Relaxed structures: InAlN2

Hydrostatic pressure was applied to InAlN2. The atoms and the lattice relaxed at each pressure.

InAlN2 (P3m1), relaxed in ωB97X (VASP):
{"group": "P3m1", "cell": {"a": 3.307, "c": 5.42}, "sites": [["Al", "1a", 0, 0, 0.5056], ["In", "1c", "2/3", "1/3", 0.0025], ["N", "1a", 0, 0, 0.8494], ["N", "1c", "2/3", "1/3", 0.4025]]}

InAlN2 (P3m1), at 2.5 GPa, relaxed in r2SCAN (VASP):
{"group": "P3m1", "cell": {"a": 3.292, "c": 5.435}, "sites": [["Al", "1a", 0, 0, 0.5047], ["In", "1c", "2/3", "1/3", 0.0051], ["N", "1a", 0, 0, 0.8453], ["N", "1c", "2/3", "1/3", 0.4049]]}

InAlN2 (P3m1), at 2.5 GPa, relaxed in PBEsol (Quantum ESPRESSO):
{"group": "P3m1", "cell": {"a": 3.286, "c": 5.42}, "sites": [["Al", "1a", 0, 0, 0.5039], ["In", "1c", "2/3", "1/3", 0.0053], ["N", "1a", 0, 0, 0.8469], ["N", "1c", "2/3", "1/3", 0.4039]]}

InAlN2 (P3m1), at 2.5 GPa, relaxed in HSE06 (VASP):
{"group": "P3m1", "cell": {"a": 3.29, "c": 5.409}, "sites": [["Al", "1a", 0, 0, 0.5049], ["In", "1c", "2/3", "1/3", 0.0041], ["N", "1a", 0, 0, 0.8471], ["N", "1c", "2/3", "1/3", 0.4039]]}

InAlN2 (P3m1), at 2.5 GPa, relaxed in ωB97X (VASP):
{"group": "P3m1", "cell": {"a": 3.29, "c": 5.398}, "sites": [["Al", "1a", 0, 0, 0.5053], ["In", "1c", "2/3", "1/3", 0.003], ["N", "1a", 0, 0, 0.8491], ["N", "1c", "2/3", "1/3", 0.4026]]}

InAlN2 (P3m1), at 5 GPa, relaxed in r2SCAN (VASP):
{"group": "P3m1", "cell": {"a": 3.275, "c": 5.415}, "sites": [["Al", "1a", 0, 0, 0.5045], ["In", "1c", "2/3", "1/3", 0.0056], ["N", "1a", 0, 0, 0.845], ["N", "1c", "2/3", "1/3", 0.4049]]}

InAlN2 (P3m1), at 5 GPa, relaxed in HSE06 (VASP):
{"group": "P3m1", "cell": {"a": 3.274, "c": 5.39}, "sites": [["Al", "1a", 0, 0, 0.5046], ["In", "1c", "2/3", "1/3", 0.0046], ["N", "1a", 0, 0, 0.8467], ["N", "1c", "2/3", "1/3", 0.404]]}

InAlN2 (P3m1), at 7.5 GPa, relaxed in r2SCAN (VASP):
{"group": "P3m1", "cell": {"a": 3.26, "c": 5.396}, "sites": [["Al", "1a", 0, 0, 0.5043], ["In", "1c", "2/3", "1/3", 0.0062], ["N", "1a", 0, 0, 0.8446], ["N", "1c", "2/3", "1/3", 0.4049]]}

InAlN2 (P3m1), at 7.5 GPa, relaxed in PBEsol (Quantum ESPRESSO):
{"group": "P3m1", "cell": {"a": 3.253, "c": 5.38}, "sites": [["Al", "1a", 0, 0, 0.5034], ["In", "1c", "2/3", "1/3", 0.0064], ["N", "1a", 0, 0, 0.8462], ["N", "1c", "2/3", "1/3", 0.404]]}

InAlN2 (P3m1), at 7.5 GPa, relaxed in HSE06 (VASP):
{"group": "P3m1", "cell": {"a": 3.259, "c": 5.371}, "sites": [["Al", "1a", 0, 0, 0.5044], ["In", "1c", "2/3", "1/3", 0.0052], ["N", "1a", 0, 0, 0.8464], ["N", "1c", "2/3", "1/3", 0.404]]}
